Relaxed structures: Ba2MnO4

Films of Ba2MnO4 were cut with (001) or (100) faces. Each has the bulk's composition, and bare surfaces. Indices refer to the conventional cell of the ordered crystal (I4/mmm). The in-plane lattice was held at the bulk's, and all atoms relaxed.

Ba2MnO4 (I4/mmm), spin-polarized, not the ground state, relaxed in PBEsol:
{"group": "I4/mmm", "cell": {"a": 3.906, "c": 13.061}, "sites": [["Ba", "4e", 0, 0, 0.3568], ["Mn", "2a", 0, 0, 0], ["O", "4c", 0, 0.5, 0], ["O", "4e", 0, 0, 0.1456]]}

Ba2MnO4 (I4/mmm), spin-polarized, not the ground state, relaxed in r2SCAN+rVV10:
{"group": "I4/mmm", "cell": {"a": 3.919, "c": 13.155}, "sites": [["Ba", "4e", 0, 0, 0.3558], ["Mn", "2a", 0, 0, 0], ["O", "4c", 0, 0.5, 0], ["O", "4e", 0, 0, 0.1452]]}

The (001) surface of Ba2MnO4 (I4/mmm), 13.1 Å film, spin-polarized, not the ground state, relaxed in r2SCAN:
14
Lattice="3.9339 0 0 0 3.9339 0 0 0 23.3343" pbc="T T F"
Ba 0 0 6.466
O 1.967 1.967 6.466
O 1.967 0 8.347
O 0 1.967 8.347
Mn 1.967 1.967 8.351
Ba 0 0 10.263
O 1.967 1.967 10.276
O 0 0 13.059
Ba 1.967 1.967 13.071
Mn 0 0 14.983
O 1.967 0 14.988
O 0 1.967 14.988
O 0 0 16.868
Ba 1.967 1.967 16.868

The (001) surface of Ba2MnO4 (I4/mmm), 13.1 Å film, spin-polarized, not the ground state, relaxed in PBEsol:
14
Lattice="3.9063 0 0 0 3.9063 0 0 0 23.3343" pbc="T T F"
Ba 0 0 6.541
O 1.953 1.953 6.519
O 1.953 0 8.39
O 0 1.953 8.39
Mn 1.953 1.953 8.393
Ba 0 0 10.277
O 1.953 1.953 10.308
O 0 0 13.026
Ba 1.953 1.953 13.057
Mn 0 0 14.941
O 1.953 0 14.945
O 0 1.953 14.945
O 0 0 16.815
Ba 1.953 1.953 16.794

The (001) surface of Ba2MnO4 (I4/mmm), 13.1 Å film, spin-polarized, not the ground state, relaxed in r2SCAN+rVV10:
14
Lattice="3.9187 0 0 0 3.9187 0 0 0 23.3343" pbc="T T F"
Ba 0 0 6.484
O 1.959 1.959 6.483
O 1.959 0 8.364
O 0 1.959 8.364
Mn 1.959 1.959 8.368
Ba 0 0 10.278
O 1.959 1.959 10.29
O 0 0 13.044
Ba 1.959 1.959 13.056
Mn 0 0 14.966
O 1.959 0 14.97
O 0 1.959 14.97
O 0 0 16.851
Ba 1.959 1.959 16.851

The (100) surface of Ba2MnO4 (I4/mmm), 9.8 Å film, spin-polarized, not the ground state, relaxed in r2SCAN:
35
Lattice="13.2312 0 0 0 3.9339 0 0 0 20.8126" pbc="T T F"
O 0 0 6.425
O 6.616 0 6.472
Ba 1.982 1.967 6.512
O 4.737 1.967 6.549
O 8.494 1.967 6.549
Ba 11.25 1.967 6.512
Mn 6.616 1.967 6.641
Mn 0 0 8.315
O 1.938 0 8.307
O 11.293 0 8.307
Ba 4.723 0 8.417
Ba 8.508 0 8.417
O 0 1.967 8.362
O 6.616 1.967 8.465
O 0 0 10.406
O 6.616 0 10.406
Ba 1.861 1.967 10.406
O 4.678 1.967 10.406
Mn 6.616 1.967 10.406
O 8.553 1.967 10.406
Ba 11.371 1.967 10.406
O 6.616 1.967 12.347
Ba 4.723 0 12.396
Ba 8.508 0 12.396
Mn 0 0 12.497
O 1.938 0 12.506
O 11.293 0 12.506
O 0 1.967 12.451
Mn 6.616 1.967 14.172
O 6.616 0 14.341
Ba 1.982 1.967 14.301
O 4.737 1.967 14.263
O 8.494 1.967 14.263
Ba 11.25 1.967 14.301
O 0 0 14.388

The (100) surface of Ba2MnO4 (I4/mmm), 9.8 Å film, spin-polarized, not the ground state, relaxed in PBEsol:
35
Lattice="13.0609 0 0 0 3.9063 0 0 0 20.8126" pbc="T T F"
O 0 0 6.452
O 6.53 0 6.524
Ba 1.953 1.953 6.553
O 4.677 1.953 6.562
Mn 6.53 1.953 6.644
O 8.384 1.953 6.562
Ba 11.108 1.953 6.553
Mn 0 0 8.332
O 1.928 0 8.322
O 11.133 0 8.322
Ba 4.681 0 8.415
Ba 8.38 0 8.415
O 0 1.953 8.385
O 6.53 1.953 8.473
O 0 0 10.406
O 6.53 0 10.406
Ba 1.842 1.953 10.406
O 4.606 1.953 10.406
Mn 6.53 1.953 10.406
O 8.455 1.953 10.406
Ba 11.219 1.953 10.406
O 6.53 1.953 12.34
Ba 4.681 0 12.398
Ba 8.38 0 12.398
O 0 1.953 12.428
Mn 0 0 12.481
O 1.928 0 12.491
O 11.133 0 12.491
Mn 6.53 1.953 14.169
O 6.53 0 14.288
Ba 1.953 1.953 14.26
O 4.677 1.953 14.25
O 8.384 1.953 14.25
Ba 11.108 1.953 14.26
O 0 0 14.36

The (100) surface of Ba2MnO4 (I4/mmm), 9.8 Å film, spin-polarized, not the ground state, relaxed in r2SCAN+rVV10:
35
Lattice="13.1547 0 0 0 3.9187 0 0 0 20.8126" pbc="T T F"
O 0 0 6.438
O 6.577 0 6.482
Ba 1.976 1.959 6.517
Ba 11.179 1.959 6.517
O 4.699 1.959 6.559
Mn 6.577 1.959 6.648
O 8.456 1.959 6.559
Mn 0 0 8.327
O 1.933 0 8.319
O 11.221 0 8.319
Ba 4.689 0 8.423
Ba 8.466 0 8.423
O 0 1.959 8.373
O 6.577 1.959 8.471
O 0 0 10.406
O 6.577 0 10.406
Ba 1.861 1.959 10.406
O 4.645 1.959 10.406
Mn 6.577 1.959 10.406
O 8.51 1.959 10.406
Ba 11.294 1.959 10.406
O 6.577 1.959 12.341
Ba 4.689 0 12.389
Ba 8.466 0 12.389
O 0 1.959 12.439
Mn 0 0 12.485
O 1.933 0 12.493
O 11.221 0 12.493
Mn 6.577 1.959 14.165
O 6.577 0 14.331
Ba 1.976 1.959 14.296
O 4.699 1.959 14.253
O 8.456 1.959 14.253
Ba 11.179 1.959 14.296
O 0 0 14.375
